Crystal record: CaAgI5Br (P1)

This crystal was built from SrAgBr6 (P-1) by replacing 83.3% of the Br by I in an ordered pattern, then replacing Sr by Ca.

Structure relaxed by PBEsol in our DFT code. Relaxed separately: the hybrid HSE06 (our DFT code), the machine-learned potential PET-OMAD-S and the hybrid HSE12s (our DFT code).

Computing times, on virtual CPUs of a shared AMD EPYC server
Method | k-points | One run
PBEsol (our DFT code) | 7×4×5 | 2 min on 1 CPU
MS-PBEl (VASP) | 7×4×5 | not given
HSE12s (our DFT code) | 6×3×4 | 1.7 min on 4 CPUs
HSE06 (our DFT code) | 6×3×4 | 98 s on 4 CPUs
HSE06 (VASP) | 8×4×6 | not given
PET-OMAD-S | n/a | under 1 s on 1 CPU
One run is the wall time to compute the 8-atom cell from scratch, at fixed geometry with those k-points, plus any analysis of its bands, orbitals and charges, which differs between methods. HSE06 (VASP) takes its exact exchange from every second k-point along each axis.

An atom moved by 0.9 Å as the cell relaxed, so its bonds may not be those that it was built with. The formation energy's elemental references include the Br2 molecule and the I2 molecule. HSE06 tends to make a metal's bands too wide and its moments too large, so a GGA is often nearer to measurement. HSE12s tends to make a metal's bands too wide and its moments too large, so a GGA is often nearer to measurement. HSE12s is a refit of the screened hybrid HSE06, with more exact exchange of half the range. The density of states is a broadened average over interpolated bands, and can be 20% or more from the value at the Fermi level itself.

Property | PBEsol | HSE06 | PET-OMAD-S | HSE12s
Formation energy (eV/atom) | −0.861 | −0.791 | −0.809 | n/a
Volume per atom (Å³) | 36.44 | 39.90 | 36.58 | 39.59
Bulk modulus (GPa) | 17 | 12 | 15 | n/a
Density of states at E_F (states/eV per atom) | 0.44 | 0.35 | n/a | 0.35
Shear modulus (GPa) | 6 | 5 | 6 | n/a
Debye temperature from elasticity (K) | 110 | 102 | 110 | n/a

It has no band gap in PBEsol, and the states at the Fermi level are mainly I p. It has none in HSE12s or HSE06 either. r2SCAN in our DFT code has no result, as it relaxes the crystal to another structure.

At 0 K, PBEsol finds no imaginary vibration at the zone centre.

The crystal is triclinic (P1). Its primitive cell in extended XYZ format, in Å:
8
Lattice="4.5581 0.1326 0.0044 -0.4113 8.6889 0.0521 -0.2321 -1.1404 7.3433" pbc="T T T"
I -0.437 5.048 6.276
I -0.127 2.64 0.849
I 1.523 -0.421 5.137
I 2.317 7.943 1.764
I 1.77 2.367 4.419
Br 1.968 4.881 3.315
Ca 2.105 4.827 0.492
Ag -0.091 -1.104 7.315